Relaxed structures: SnSiC2

In SnSiC2, one Si atom in 8 (site 1 of 2) was replaced by P, Ga or Sb. All runs used one cell of 32 atoms, in which the atoms and the lattice relaxed.

P substituting for Si (site 1 of 2) in SnSiC2 (P3m1), 1 in 8, spin-polarized, relaxed in PBEsol (Quantum ESPRESSO):
{"group": "P3m1", "cell": {"a": 6.64, "c": 10.887}, "sites": [["C", "1a", 0, 0, 0.2846], ["C", "1b", "1/3", "2/3", 0.002], ["C", "1b", "1/3", "2/3", 0.5002], ["C", "1c", "2/3", "1/3", 0.7218], ["C", "3d", 0.0014, 0.5007, 0.2768], ["C", "3d", 0.1665, 0.333, 0.7241], ["C", "3d", 0.327, 0.1635, 0.4991], ["C", "3d", 0.3322, 0.1661, 0.0045], ["P", "1a", 0, 0, 0.4488], ["Si", "1b", "1/3", "2/3", 0.6731], ["Si", "3d", 0.0044, 0.5022, 0.4468], ["Si", "3d", 0.3313, 0.1657, 0.6735], ["Sn", "1b", "1/3", "2/3", 0.1979], ["Sn", "1c", "2/3", "1/3", 0.9261], ["Sn", "3d", 0.1665, 0.3329, 0.9252], ["Sn", "3d", 0.3336, 0.1668, 0.2012]]}

Ga substituting for Si (site 1 of 2) in SnSiC2 (P3m1), 1 in 8, relaxed in PBEsol (Quantum ESPRESSO):
{"group": "P3m1", "cell": {"a": 6.65, "c": 11.006}, "sites": [["C", "1a", 0, 0, 0.2691], ["C", "1b", "1/3", "2/3", 0.0051], ["C", "1b", "1/3", "2/3", 0.5008], ["C", "1c", "2/3", "1/3", 0.7284], ["C", "3d", 0.1668, 0.3336, 0.7246], ["C", "3d", 0.3343, 0.1671, 0.0031], ["C", "3d", 0.3489, 0.1744, 0.5032], ["C", "3d", 0.5005, 0.0011, 0.2778], ["Ga", "1a", 0, 0, 0.45], ["Si", "1b", "1/3", "2/3", 0.6723], ["Si", "3d", 0.3365, 0.1683, 0.6725], ["Si", "3d", 0.5031, 0.0062, 0.4494], ["Sn", "1b", "1/3", "2/3", 0.2007], ["Sn", "1c", "2/3", "1/3", 0.9243], ["Sn", "3d", 0.1668, 0.3337, 0.9243], ["Sn", "3d", 0.3339, 0.1669, 0.1975]]}

Sb substituting for Si (site 1 of 2) in SnSiC2 (P3m1), 1 in 8, relaxed in PBEsol (Quantum ESPRESSO):
{"group": "P3m1", "cell": {"a": 6.715, "c": 10.958}, "sites": [["C", "1a", 0, 0, 0.2659], ["C", "1b", "1/3", "2/3", 0.0032], ["C", "1b", "1/3", "2/3", 0.4997], ["C", "1c", "2/3", "1/3", 0.7295], ["C", "3d", 0.1667, 0.3334, 0.7233], ["C", "3d", 0.3328, 0.1664, 0.0014], ["C", "3d", 0.3661, 0.183, 0.5043], ["C", "3d", 0.5002, 0.0005, 0.276], ["Sb", "1a", 0, 0, 0.4578], ["Si", "1b", "1/3", "2/3", 0.6726], ["Si", "3d", 0.3379, 0.169, 0.6768], ["Si", "3d", 0.5018, 0.0036, 0.4463], ["Sn", "1b", "1/3", "2/3", 0.2004], ["Sn", "1c", "2/3", "1/3", 0.9275], ["Sn", "3d", 0.1671, 0.3342, 0.9254], ["Sn", "3d", 0.3371, 0.1685, 0.197]]}
